Relaxed structures: Ti3Ag4

One point defect at a time was put into Ti3Ag4: Ti vacancy (next to 6 Ag and 8 Ti); Ag vacancy (next to 8 Ag and 6 Ti). The perfect cell has 35 atoms. Its lattice was held, and the atoms relaxed.

A neutral Ti vacancy (next to 6 Ag and 8 Ti) in Ti3Ag4 (I4/mmm), 35-atom cell, spin-polarized, relaxed in r2SCAN (doubtful):
{"group": "I4", "cell": {"a": 7.415, "c": 21.494}, "sites": [["Ag", "2a", 0, 0, 0.0606], ["Ag", "2a", 0, 0, 0.3427], ["Ag", "2a", 0, 0, 0.6353], ["Ag", "2a", 0, 0, 0.7715], ["Ag", "8c", 0.0966, 0.3096, 0.1271], ["Ag", "8c", 0.0974, 0.2727, 0.5527], ["Ag", "8c", 0.0989, 0.3028, 0.8437], ["Ag", "8c", 0.1011, 0.3008, 0.2706], ["Ti", "2a", 0, 0, 0.1982], ["Ti", "2a", 0, 0, 0.9127], ["Ti", "8c", 0.0823, 0.2995, 0.9882], ["Ti", "8c", 0.101, 0.2963, 0.4153], ["Ti", "8c", 0.1052, 0.3006, 0.7002]]}

A neutral Ti vacancy (next to 6 Ag and 8 Ti) in Ti3Ag4 (I4/mmm), 35-atom cell, spin-polarized, relaxed in PBEsol:
{"group": "I4", "cell": {"a": 7.386, "c": 21.081}, "sites": [["Ag", "2a", 0, 0, 0.0604], ["Ag", "2a", 0, 0, 0.3411], ["Ag", "2a", 0, 0, 0.6359], ["Ag", "2a", 0, 0, 0.7716], ["Ag", "8c", 0.0957, 0.3093, 0.1276], ["Ag", "8c", 0.0964, 0.2713, 0.5527], ["Ag", "8c", 0.0984, 0.3038, 0.844], ["Ag", "8c", 0.1017, 0.3017, 0.27], ["Ti", "2a", 0, 0, 0.1985], ["Ti", "2a", 0, 0, 0.9122], ["Ti", "8c", 0.084, 0.2994, 0.9884], ["Ti", "8c", 0.1006, 0.2919, 0.4154], ["Ti", "8c", 0.1051, 0.3002, 0.7002]]}

A neutral Ag vacancy (next to 8 Ag and 6 Ti) in Ti3Ag4 (I4/mmm), 35-atom cell, spin-polarized, relaxed in r2SCAN:
{"group": "I4", "cell": {"a": 7.415, "c": 21.494}, "sites": [["Ag", "2a", 0, 0, 0.0556], ["Ag", "2a", 0, 0, 0.6321], ["Ag", "2a", 0, 0, 0.77], ["Ag", "8c", 0.0895, 0.3043, 0.8414], ["Ag", "8c", 0.0991, 0.275, 0.2735], ["Ag", "8c", 0.1007, 0.3026, 0.5578], ["Ag", "8c", 0.1045, 0.2989, 0.1299], ["Ti", "2a", 0, 0, 0.1954], ["Ti", "2a", 0, 0, 0.4909], ["Ti", "2a", 0, 0, 0.9113], ["Ti", "8c", 0.0944, 0.3079, 0.7026], ["Ti", "8c", 0.0976, 0.3028, 0.9847], ["Ti", "8c", 0.0985, 0.2841, 0.4109]]}

A neutral Ag vacancy (next to 8 Ag and 6 Ti) in Ti3Ag4 (I4/mmm), 35-atom cell, spin-polarized, relaxed in PBEsol:
{"group": "I4", "cell": {"a": 7.386, "c": 21.081}, "sites": [["Ag", "2a", 0, 0, 0.0555], ["Ag", "2a", 0, 0, 0.6325], ["Ag", "2a", 0, 0, 0.7697], ["Ag", "8c", 0.0884, 0.3053, 0.8411], ["Ag", "8c", 0.0996, 0.2736, 0.2729], ["Ag", "8c", 0.1004, 0.3032, 0.5582], ["Ag", "8c", 0.1049, 0.2976, 0.1305], ["Ti", "2a", 0, 0, 0.1956], ["Ti", "2a", 0, 0, 0.4918], ["Ti", "2a", 0, 0, 0.9108], ["Ti", "8c", 0.0928, 0.3082, 0.7025], ["Ti", "8c", 0.0977, 0.3029, 0.9851], ["Ti", "8c", 0.0982, 0.2823, 0.4104]]}
